Relaxed structures: CsSnSb

In CsSnSb, a fraction x of the Sn atoms was replaced by Pb. Every composition used one cell of 12 atoms with 4 of these sites, and the atoms and the lattice relaxed.

CsSnSb (P3m1), relaxed in HSE06 (our DFT code):
{"group": "P3m1", "cell": {"a": 4.514, "c": 7.068}, "sites": [["Cs", "1b", "1/3", "2/3", 0.9996], ["Sb", "1a", 0, 0, 0.6074], ["Sn", "1c", "2/3", "1/3", 0.4158]]}

CsSnSb (P3m1), relaxed in optB86b-vdW (VASP):
{"group": "P3m1", "cell": {"a": 4.539, "c": 6.871}, "sites": [["Cs", "1a", 0, 0, 0.0024], ["Sb", "1c", "2/3", "1/3", 0.6105], ["Sn", "1b", "1/3", "2/3", 0.4101]]}

CsSnSb (P3m1), relaxed in r2SCAN+rVV10 (VASP):
{"group": "P3m1", "cell": {"a": 4.507, "c": 6.965}, "sites": [["Cs", "1b", "1/3", "2/3", 0.9974], ["Sb", "1a", 0, 0, 0.3918], ["Sn", "1c", "2/3", "1/3", 0.5879]]}

CsSnSb (P3m1), relaxed in HSEsol (VASP):
{"group": "P3m1", "cell": {"a": 4.449, "c": 6.959}, "sites": [["Cs", "1a", 0, 0, 0.9996], ["Sb", "1c", "2/3", "1/3", 0.3911], ["Sn", "1b", "1/3", "2/3", 0.5864]]}

CsSnSb (P3m1), relaxed in LDA (CP2K):
{"group": "P3m1", "cell": {"a": 4.46, "c": 6.698}, "sites": [["Cs", "1b", "1/3", "2/3", 0.0055], ["Sb", "1a", 0, 0, 0.6084], ["Sn", "1c", "2/3", "1/3", 0.4091]]}

Cs4Sn3PbSb4 (P3m1), relaxed in PBEsol (our DFT code):
{"group": "P3m1", "cell": {"a": 9.071, "c": 6.779}, "sites": [["Cs", "1b", "1/3", "2/3", 0.0081], ["Cs", "3d", 0.3369, 0.1684, 0.9975], ["Pb", "1a", 0, 0, 0.4063], ["Sb", "1c", "2/3", "1/3", 0.6082], ["Sb", "3d", 0.169, 0.3379, 0.6125], ["Sn", "3d", 0.0009, 0.5005, 0.413]]}

Cs4Sn3PbSb4 (P3m1), relaxed in r2SCAN (our DFT code):
{"group": "P3m1", "cell": {"a": 9.143, "c": 6.985}, "sites": [["Cs", "1c", "2/3", "1/3", 0.0075], ["Cs", "3d", 0.1649, 0.3299, 0.9974], ["Pb", "1b", "1/3", "2/3", 0.4084], ["Sb", "1a", 0, 0, 0.6062], ["Sb", "3d", 0.5023, 0.0046, 0.6097], ["Sn", "3d", 0.3343, 0.1671, 0.4161]]}

Cs2SnPbSb2 (Pm), relaxed in HSE06 (our DFT code):
{"group": "Pm", "cell": {"a": 6.992, "b": 4.585, "c": 7.953, "beta": 90.09}, "sites": [["Cs", "1a", 0.0105, 0, 0.9962], ["Cs", "1b", 0.9983, 0.5, 0.5037], ["Pb", "1b", 0.5872, 0.5, 0.1679], ["Sb", "1a", 0.3864, 0, 0.3382], ["Sb", "1b", 0.3911, 0.5, 0.8285], ["Sn", "1a", 0.5807, 0, 0.6656]]}

Cs2SnPbSb2 (Pm), relaxed in PBEsol (our DFT code):
{"group": "Pm", "cell": {"a": 6.743, "b": 4.568, "c": 7.92, "beta": 90.06}, "sites": [["Cs", "1a", 0.0068, 0, 0.996], ["Cs", "1b", 0.9961, 0.5, 0.5039], ["Pb", "1b", 0.5922, 0.5, 0.168], ["Sb", "1a", 0.3841, 0, 0.338], ["Sb", "1b", 0.3895, 0.5, 0.8287], ["Sn", "1a", 0.5854, 0, 0.6654]]}

Cs2SnPbSb2 (Pm), relaxed in r2SCAN (our DFT code):
{"group": "Pm", "cell": {"a": 6.939, "b": 4.606, "c": 7.99, "beta": 90.08}, "sites": [["Cs", "1a", 0.9964, 0, 0.5038], ["Cs", "1b", 0.0066, 0.5, 0.9961], ["Pb", "1a", 0.5899, 0, 0.168], ["Sb", "1a", 0.3918, 0, 0.8287], ["Sb", "1b", 0.3872, 0.5, 0.3379], ["Sn", "1b", 0.5823, 0.5, 0.6655]]}

Cs2SnPbSb2 (Pm), relaxed in optB86b-vdW (VASP):
{"group": "Pm", "cell": {"a": 6.779, "b": 4.61, "c": 7.996, "beta": 90.07}, "sites": [["Cs", "1a", 0.9955, 0, 0.5038], ["Cs", "1b", 0.0049, 0.5, 0.9961], ["Pb", "1a", 0.5944, 0, 0.168], ["Sb", "1a", 0.3889, 0, 0.8289], ["Sb", "1b", 0.3836, 0.5, 0.3378], ["Sn", "1b", 0.5869, 0.5, 0.6653]]}

Cs2SnPbSb2 (Pm), relaxed in r2SCAN+rVV10 (VASP):
{"group": "Pm", "cell": {"a": 6.851, "b": 4.582, "c": 7.949, "beta": 90.09}, "sites": [["Cs", "1a", 0.9949, 0, 0.5039], ["Cs", "1b", 0.004, 0.5, 0.9959], ["Pb", "1a", 0.5936, 0, 0.1682], ["Sb", "1a", 0.391, 0, 0.829], ["Sb", "1b", 0.3861, 0.5, 0.3377], ["Sn", "1b", 0.5846, 0.5, 0.6653]]}

Cs2SnPbSb2 (Pm), relaxed in HSEsol (VASP):
{"group": "Pm", "cell": {"a": 6.876, "b": 4.519, "c": 7.834, "beta": 90.06}, "sites": [["Cs", "1a", 0.0078, 0, 0.9964], ["Cs", "1b", 0.9975, 0.5, 0.5034], ["Pb", "1b", 0.5904, 0.5, 0.1677], ["Sb", "1a", 0.3856, 0, 0.3377], ["Sb", "1b", 0.3898, 0.5, 0.829], ["Sn", "1a", 0.5832, 0, 0.6657]]}

Cs2SnPbSb2 (Pm), relaxed in LDA (CP2K):
{"group": "Pm", "cell": {"a": 6.638, "b": 4.507, "c": 7.81, "beta": 90.02}, "sites": [["Cs", "1a", 0.0006, 0, 0.9987], ["Cs", "1b", 0.993, 0.5, 0.5013], ["Pb", "1b", 0.5932, 0.5, 0.167], ["Sb", "1a", 0.3881, 0, 0.3372], ["Sb", "1b", 0.3901, 0.5, 0.8295], ["Sn", "1a", 0.5892, 0, 0.6664]]}

Cs4SnPb3Sb4 (P3m1), relaxed in PBEsol (our DFT code):
{"group": "P3m1", "cell": {"a": 9.214, "c": 6.701}, "sites": [["Cs", "1a", 0, 0, 0.989], ["Cs", "3d", 0.5022, 0.0044, 0.9995], ["Pb", "3d", 0.1676, 0.3352, 0.4094], ["Sb", "1b", "1/3", "2/3", 0.6202], ["Sb", "3d", 0.3379, 0.1689, 0.6132], ["Sn", "1c", "2/3", "1/3", 0.4162]]}

Cs4SnPb3Sb4 (P3m1), relaxed in r2SCAN (our DFT code):
{"group": "P3m1", "cell": {"a": 9.299, "c": 6.888}, "sites": [["Cs", "1a", 0, 0, 0.0106], ["Cs", "3d", 0.5022, 0.0045, 0.0004], ["Pb", "3d", 0.1675, 0.3351, 0.5883], ["Sb", "1b", "1/3", "2/3", 0.383], ["Sb", "3d", 0.338, 0.169, 0.3893], ["Sn", "1c", "2/3", "1/3", 0.5807]]}

CsPbSb (P3m1), relaxed in HSE06 (our DFT code):
{"group": "P3m1", "cell": {"a": 4.666, "c": 6.917}, "sites": [["Cs", "1b", "1/3", "2/3", 0.9913], ["Pb", "1c", "2/3", "1/3", 0.4164], ["Sb", "1a", 0, 0, 0.6152]]}

CsPbSb (P3m1), relaxed in PBEsol (our DFT code):
{"group": "P3m1", "cell": {"a": 4.644, "c": 6.66}, "sites": [["Cs", "1a", 0, 0, 0.0048], ["Pb", "1b", "1/3", "2/3", 0.5891], ["Sb", "1c", "2/3", "1/3", 0.3833]]}

CsPbSb (P3m1), relaxed in r2SCAN (our DFT code):
{"group": "P3m1", "cell": {"a": 4.691, "c": 6.838}, "sites": [["Cs", "1a", 0, 0, 0.0043], ["Pb", "1b", "1/3", "2/3", 0.5867], ["Sb", "1c", "2/3", "1/3", 0.3861]]}

CsPbSb (P3m1), relaxed in r2SCAN+rVV10 (VASP):
{"group": "P3m1", "cell": {"a": 4.672, "c": 6.724}, "sites": [["Cs", "1a", 0, 0, 0.0012], ["Pb", "1c", "2/3", "1/3", 0.5904], ["Sb", "1b", "1/3", "2/3", 0.3854]]}

CsPbSb (P3m1), relaxed in r2SCAN-L (VASP):
{"group": "P3m1", "cell": {"a": 4.711, "c": 6.792}, "sites": [["Cs", "1a", 0, 0, 0.0061], ["Pb", "1b", "1/3", "2/3", 0.5867], ["Sb", "1c", "2/3", "1/3", 0.3843]]}

CsPbSb (P3m1), relaxed in HSEsol (VASP):
{"group": "P3m1", "cell": {"a": 4.597, "c": 6.777}, "sites": [["Cs", "1b", "1/3", "2/3", 0.0056], ["Pb", "1c", "2/3", "1/3", 0.5872], ["Sb", "1a", 0, 0, 0.3842]]}
